Orthorhombic BaZnIn4 from first principles

The starting structure is a calculated one from the Alexandria database (agm005853075).

Our DFT code relaxed the cell in r2SCAN, with our DFT code's soft PAW datasets, plane waves to 500 eV, Gaussian smearing of 0.1 eV. A copy was also relaxed with PBEsol (our DFT code) and the machine-learned potential PET-OMAD-S.

Computing times, on virtual CPUs of a shared AMD EPYC server
Method | k-points | One run
r2SCAN (our DFT code) | 7×4×7 | 2.5 min on 1 CPU
r2SCAN (VASP) | 7×4×7 | not given
PBEsol (our DFT code) | 7×4×7 | 82 s on 1 CPU
HSE06 (our DFT code) | 7×4×7 | 2.2 min on 12 CPUs
HSE12s (our DFT code) | 7×4×7 | 83 s on 12 CPUs
PET-OMAD-S | n/a | under 1 s on 1 CPU
One run is the wall time to compute the 12-atom cell from scratch, at fixed geometry with those k-points, plus any analysis of its bands, orbitals and charges, which differs between methods.

The density of states is a broadened average over interpolated bands, and can be 20% or more from the value at the Fermi level itself.

Property | r2SCAN | PBEsol | PET-OMAD-S
Formation energy (eV/atom) | −0.342 | −0.293 | −0.285
Volume per atom (Å³) | 27.05 | 26.04 | 25.94
Bulk modulus (GPa) | n/a | 43 | 41
Density of states within 0.4 eV of E_F (states/eV per atom) | 0.35 | 0.37 | n/a
Shear modulus (GPa) | n/a | 19 | 19
Debye temperature from elasticity (K) | n/a | 184 | 186
Highest phonon at Γ (cm⁻¹) | n/a | 162 | 166

It has no band gap in r2SCAN. It has none in HSE06 or HSE12s either. With 9×6×9 k-points in place of 7×4×7, r2SCAN gives a density of states within 0.4 eV of E_F of 0.38 states/eV per atom.

At 0 K, PBEsol finds no imaginary vibration at the zone centre, though PET-OMAD-S finds a vibration that is very soft or unstable.

The crystal is orthorhombic (Cmcm). Its primitive cell in POSCAR format:
BaZnIn4
1.0
4.6859 0 0
0 0 7.6315
2.3429 -9.0761 0
Zn In Ba
2 8 2
Direct
0.729 0.75 0.542
0.271 0.25 0.458
0 0.5 0
0 0 0
0.5737 0.75 0.8526
0.4263 0.25 0.1474
0.1828 0.5543 0.6344
0.8172 0.4457 0.3656
0.8172 0.0543 0.3656
0.1828 0.9457 0.6344
0.3822 0.75 0.2356
0.6178 0.25 0.7644